Relaxed structures: HfGeSi2O8

A uniaxial stress strained HfGeSi2O8 along [100]. Positive strain is tensile. Indices refer to the conventional cell of the ordered crystal (Pmmm). The atoms and the rest of the lattice relaxed, so that the only stress is the imposed one.

HfGeSi2O8 (Pmmm), +1.2% uniaxial strain along [100], relaxed in PBE (VASP):
{"group": "Pmmm", "cell": {"a": 2.915, "b": 6.351, "c": 6.357}, "sites": [["Ge", "1g", 0, 0.5, 0.5], ["Hf", "1d", 0.5, 0, 0.5], ["O", "2m", 0, 0.3102, 0], ["O", "2n", 0, 0.2129, 0.5], ["O", "2s", 0.5, 0, 0.1753], ["O", "2t", 0.5, 0.5, 0.2955], ["Si", "1a", 0, 0, 0], ["Si", "1f", 0.5, 0.5, 0]]}

HfGeSi2O8 (Pmmm), +2.4% uniaxial strain along [100], relaxed in PBE (VASP):
{"group": "Pmmm", "cell": {"a": 2.95, "b": 6.316, "c": 6.341}, "sites": [["Ge", "1g", 0, 0.5, 0.5], ["Hf", "1d", 0.5, 0, 0.5], ["O", "2m", 0, 0.309, 0], ["O", "2n", 0, 0.2124, 0.5], ["O", "2s", 0.5, 0, 0.1756], ["O", "2t", 0.5, 0.5, 0.2949], ["Si", "1a", 0, 0, 0], ["Si", "1f", 0.5, 0.5, 0]]}

HfGeSi2O8 (Pmmm), +3.6% uniaxial strain along [100], relaxed in PBE (VASP):
{"group": "Pmmm", "cell": {"a": 2.984, "b": 6.282, "c": 6.325}, "sites": [["Ge", "1g", 0, 0.5, 0.5], ["Hf", "1d", 0.5, 0, 0.5], ["O", "2m", 0, 0.3078, 0], ["O", "2n", 0, 0.2118, 0.5], ["O", "2s", 0.5, 0, 0.1759], ["O", "2t", 0.5, 0.5, 0.2943], ["Si", "1a", 0, 0, 0], ["Si", "1f", 0.5, 0.5, 0]]}

HfGeSi2O8 (Pmmm), +3.6% uniaxial strain along [100], other dimensions held, relaxed in PBE (VASP):
{"group": "Pmmm", "cell": {"a": 2.984, "b": 6.374, "c": 6.386}, "sites": [["Ge", "1g", 0, 0.5, 0.5], ["Hf", "1f", 0.5, 0.5, 0], ["O", "2o", 0.5, 0.1754, 0], ["O", "2p", 0.5, 0.2956, 0.5], ["O", "2q", 0, 0, 0.3099], ["O", "2r", 0, 0.5, 0.2113], ["Si", "1a", 0, 0, 0], ["Si", "1d", 0.5, 0, 0.5]]}
